Relaxed structures: Pb4CdS5

One point defect at a time was put into Pb4CdS5: Pb-on-S antisite (site 1 of 3); Pb vacancy (site 2 of 2); Pb interstitial. The perfect cell has 30 atoms. Its lattice was held, and the atoms relaxed.

A neutral Pb-on-S antisite (site 1 of 3) in Pb4CdS5 (Immm), 30-atom cell, relaxed in r2SCAN:
30
Lattice="4.1162 5.9288 0 8.2324 -5.9288 0 2.0581 2.9644 -10.4056" pbc="T T T"
Cd 2.065 2.96 -10.388
Cd 6.174 2.964 -10.374
Cd 10.284 2.969 -10.388
S 4.127 2.955 -8.577
S 8.222 2.974 -8.577
S 12.349 2.964 -8.634
Pb 8.218 -0.021 -8.469
Pb 4.13 5.949 -8.469
Pb 8.232 5.929 -8.384
Pb 2.082 2.848 -6.292
Pb 6.174 2.964 -6.297
Pb 10.266 3.081 -6.292
S 6.154 0.038 -6.181
Pb 10.29 0 -6.197
S 6.194 5.891 -6.181
S 8.232 -2.964 -4.198
S 4.112 2.944 -4.247
S 8.236 2.985 -4.247
Pb 4.116 0 -4.101
Pb 8.163 0.026 -3.988
Pb 4.185 5.903 -3.988
Pb 6.177 -2.981 -2.058
Pb 10.288 -2.947 -2.058
Pb 6.174 2.964 -1.988
S 2.102 0 -1.77
S 6.13 0 -1.77
S 10.29 0 -1.841
S 8.232 -2.964 -0.041
S 8.2 2.913 -0.045
S 4.149 3.016 -0.045

A neutral Pb-on-S antisite (site 1 of 3) in Pb4CdS5 (Immm), 30-atom cell, relaxed in PBEsol:
30
Lattice="4.0762 5.8602 0 8.1523 -5.8602 0 2.0381 2.9301 -10.258" pbc="T T T"
Cd 2.043 2.935 -10.242
Cd 6.114 2.93 -10.227
Cd 10.186 2.925 -10.242
S 4.089 2.922 -8.466
S 8.14 2.938 -8.466
S 12.228 2.93 -8.488
Pb 8.127 -0.018 -8.337
Pb 4.101 5.878 -8.337
Pb 8.152 5.86 -8.259
Pb 2.056 2.812 -6.228
Pb 6.114 2.93 -6.218
Pb 10.172 3.048 -6.228
S 6.106 0.042 -6.1
Pb 10.19 0 -6.086
S 6.123 5.818 -6.1
S 4.079 2.915 -4.177
S 8.15 2.946 -4.177
S 8.152 -2.93 -4.143
Pb 4.076 0 -4.036
Pb 8.059 0.019 -3.917
Pb 4.169 5.842 -3.917
Pb 6.114 -2.954 -2.039
Pb 10.191 -2.906 -2.039
Pb 6.114 2.93 -1.982
S 2.092 0.001 -1.752
S 6.06 -0.001 -1.752
S 10.19 0 -1.799
S 8.152 -2.93 -0.04
S 8.126 2.856 -0.036
S 4.103 3.004 -0.036

A neutral Pb vacancy (site 2 of 2) in Pb4CdS5 (Immm), 30-atom cell, relaxed in r2SCAN:
29
Lattice="4.1162 5.9288 0 8.2324 -5.9288 0 2.0581 2.9644 -10.4056" pbc="T T T"
S 10.349 -0.078 -10.375
S 6.116 0.078 -10.375
S 4.116 2.964 -8.695
S 8.287 2.964 -8.557
S 12.294 2.965 -8.557
Pb 8.232 0 -8.488
Pb 12.328 -0.026 -8.434
Pb 8.253 5.955 -8.434
Pb 10.28 -2.976 -6.239
S 6.207 -0.01 -6.207
S 10.257 0.01 -6.207
Pb 6.184 2.976 -6.239
Pb 10.29 2.964 -6.222
S 6.174 5.929 -6.057
S 8.311 -2.951 -4.264
S 8.154 2.951 -4.264
S 4.116 2.964 -4.208
Pb 4.134 -0.049 -4.08
Pb 12.33 0.049 -4.08
Pb 8.232 0 -4.034
Pb 10.229 -2.943 -1.993
Pb 6.236 2.943 -1.993
S 2.058 0 -1.93
S 10.255 -0.143 -1.801
S 6.21 0.143 -1.801
Cd 8.196 -5.848 -0.029
Cd 4.152 -0.081 -0.029
Cd 8.232 0 -0.03
S 4.116 2.964 -0.026

A neutral Pb vacancy (site 2 of 2) in Pb4CdS5 (Immm), 30-atom cell, relaxed in PBEsol:
29
Lattice="4.0762 5.8602 0 8.1523 -5.8602 0 2.0381 2.9301 -10.258" pbc="T T T"
S 10.237 -0.06 -10.23
S 6.068 0.06 -10.23
S 4.076 2.93 -8.548
Pb 8.152 0 -8.355
S 8.199 2.932 -8.437
S 12.182 2.929 -8.437
Pb 12.214 -0.016 -8.298
Pb 8.167 5.876 -8.298
Pb 10.179 -2.941 -6.176
Pb 6.126 2.941 -6.176
S 6.145 -0.007 -6.116
S 10.16 0.007 -6.116
Pb 10.19 2.93 -6.132
S 6.114 5.86 -5.998
S 8.213 -2.918 -4.198
S 8.092 2.918 -4.198
S 4.076 2.93 -4.146
Pb 4.104 -0.046 -4.009
Pb 8.152 0 -3.964
Pb 12.2 0.046 -4.009
Pb 10.134 -2.91 -1.981
Pb 6.17 2.91 -1.981
S 2.038 0 -1.885
S 10.168 -0.107 -1.783
S 6.137 0.107 -1.783
Cd 8.123 -5.772 -0.032
Cd 4.106 -0.088 -0.032
Cd 8.152 0 -0.037
S 4.076 2.93 -0.023

A neutral Pb interstitial in Pb4CdS5 (Immm), 30-atom cell, relaxed in r2SCAN:
31
Lattice="4.1162 5.9288 0 8.2324 -5.9288 0 2.0581 2.9644 -10.4056" pbc="T T T"
Cd 6.163 3.049 -10.392
S 10.26 0.469 -10.281
Cd 6.095 8.25 -9.584
S 8.068 2.981 -8.622
S 4.208 2.955 -8.452
Pb 12.188 -0.043 -8.365
Pb 8.169 0.052 -8.433
S 12.157 2.992 -8.409
Pb 8.25 5.871 -8.391
S 6.074 0.126 -6.374
Pb 6.14 3.018 -6.351
Pb 10.193 3.078 -6.348
Pb 10.199 -2.839 -6.238
S 10.204 0.149 -6.204
S 6.135 6.089 -6.222
S 8.095 -2.763 -4.415
Pb 12.295 0.15 -4.388
S 4.058 3.157 -4.261
Pb 4.097 0.128 -4.167
Pb 8.062 0.144 -4.195
S 8.178 3.13 -4.186
Pb 6.022 -2.708 -2.167
Pb 10.311 -2.715 -2.189
S 9.867 -0.037 -2.112
Pb 6.14 3.037 -2.064
S 2.448 -0.145 -1.93
S 6.114 0.027 -1.932
Pb 8.228 -4.917 -1.315
Cd 8.151 0.149 -0.047
S 8.187 2.837 -0.037
S 3.981 2.867 -0.045

A neutral Pb interstitial in Pb4CdS5 (Immm), 30-atom cell, relaxed in PBEsol:
31
Lattice="4.0762 5.8602 0 8.1523 -5.8602 0 2.0381 2.9301 -10.258" pbc="T T T"
S 10.163 0.498 -10.158
Cd 6.103 2.929 -10.243
Cd 6.028 8.083 -9.421
S 8.016 2.945 -8.498
Pb 8.104 0.044 -8.301
S 4.156 2.925 -8.342
S 12.036 2.971 -8.305
Pb 8.156 5.796 -8.271
Pb 12.07 -0.054 -8.233
S 6.031 0.12 -6.283
Pb 6.09 3.001 -6.256
Pb 10.079 3.038 -6.261
Pb 10.102 -2.801 -6.163
S 6.077 6.01 -6.154
S 10.096 0.139 -6.114
S 8.021 -2.752 -4.321
Pb 12.18 0.154 -4.29
S 4.031 3.106 -4.205
Pb 4.074 0.138 -4.126
Pb 7.969 0.147 -4.139
S 8.088 3.086 -4.145
Pb 10.196 -2.69 -2.165
Pb 5.976 -2.687 -2.14
S 9.78 0.005 -2.079
Pb 6.062 3.003 -2.045
S 2.413 -0.107 -1.926
S 6.05 0.058 -1.901
Pb 8.147 -4.861 -1.246
Cd 8.07 0.193 -0.05
S 3.946 2.786 -0.049
S 8.108 2.866 -0.039
